Computed properties of Ti2Cr2CN3 (Cmmm)

This crystal was modelled from Ti4CN3 (Cmmm; itself made from TiN by substitution) by making a 1 + 1 superlattice of Ti and Cr (001) planes ({110} on the underlying cubic axes).

The geometry is from PBEsol (VASP, 520 eV cutoff) under symmetry constraints. Single-point runs followed with revTPSS (VASP). Values from the machine-learned potential MACE-MPA-0 follow a separate relaxation.

Computing times, on virtual CPUs of a shared Intel Xeon server
Method | k-points | One run
PBEsol (VASP) | 12×8×8 | 4.9 min on 2 CPUs
revTPSS (VASP) | 12×8×8 | 12 min on 2 CPUs
MACE-MPA-0 | n/a | under 1 s on 1 CPU
One run is the wall time to compute the 8-atom cell from scratch, at fixed geometry with those k-points, plus any analysis of its bands, orbitals and charges, which differs between methods.

The formation energy's elemental references include diamond-cubic C. Bulk Ti2Cr2CN3 (1 + 1 superlattice) was computed with parallel spins. At its relaxed geometry under PBEsol, the lower of two antiparallel starts ends within 15 meV per magnetic atom, so the true order is left open.

Property | PBEsol | MACE-MPA-0 | revTPSS
Formation energy (eV/atom) | −1.055 | −0.977 | n/a
Spin moment per atom (μB) | 0.35 | n/a | 0.43
Volume per atom (Å³) | 8.90 | 8.75 | n/a
Bulk modulus (GPa) | n/a | 227 | n/a

It has no band gap in PBEsol, and the states at the Fermi level are mainly Cr d.

At 0 K, MACE-MPA-0 finds no imaginary vibration in a supercell of 64 atoms.

data_Ti2Cr2CN3
_symmetry_space_group_name_H-M 'Cmmm'
_symmetry_Int_Tables_number 65
_cell_length_a 5.837
_cell_length_b 8.333
_cell_length_c 2.928
_cell_angle_alpha 90
_cell_angle_beta 90
_cell_angle_gamma 90
loop_
_atom_site_label
_atom_site_fract_x
_atom_site_fract_y
_atom_site_fract_z
C1 0 0 0.5
N1 0.25 0.25 0
N2 0 0.5 0.5
Cr1 0.2259 0 0
Ti1 0 0.2592 0.5